Relaxed structures: Hf4Nb

Hydrostatic pressure was applied to Hf4Nb. The atoms and the lattice relaxed at each pressure.

Hf4Nb (P-3m1), at 0.5 GPa, relaxed in LDA (GPAW):
{"group": "P-3m1", "cell": {"a": 3.133, "c": 23.781}, "sites": [["Hf", "2d", "1/3", "2/3", 0.0517], ["Hf", "2d", "1/3", "2/3", 0.2586], ["Hf", "2d", "1/3", "2/3", 0.6374], ["Hf", "2d", "1/3", "2/3", 0.8444], ["Nb", "2d", "1/3", "2/3", 0.4585]]}

Hf4Nb (P-3m1), at 1 GPa, relaxed in LDA (GPAW):
{"group": "P-3m1", "cell": {"a": 3.128, "c": 23.756}, "sites": [["Hf", "2d", "1/3", "2/3", 0.0517], ["Hf", "2d", "1/3", "2/3", 0.2586], ["Hf", "2d", "1/3", "2/3", 0.6374], ["Hf", "2d", "1/3", "2/3", 0.8445], ["Nb", "2d", "1/3", "2/3", 0.4585]]}

Hf4Nb (P-3m1), at 1.5 GPa, relaxed in LDA (GPAW):
{"group": "P-3m1", "cell": {"a": 3.124, "c": 23.732}, "sites": [["Hf", "2d", "1/3", "2/3", 0.0517], ["Hf", "2d", "1/3", "2/3", 0.2585], ["Hf", "2d", "1/3", "2/3", 0.6375], ["Hf", "2d", "1/3", "2/3", 0.8445], ["Nb", "2d", "1/3", "2/3", 0.4584]]}

Hf4Nb (P-3m1), at 2 GPa, relaxed in LDA (GPAW):
{"group": "P-3m1", "cell": {"a": 3.12, "c": 23.708}, "sites": [["Hf", "2d", "1/3", "2/3", 0.0517], ["Hf", "2d", "1/3", "2/3", 0.2585], ["Hf", "2d", "1/3", "2/3", 0.6376], ["Hf", "2d", "1/3", "2/3", 0.8445], ["Nb", "2d", "1/3", "2/3", 0.4584]]}
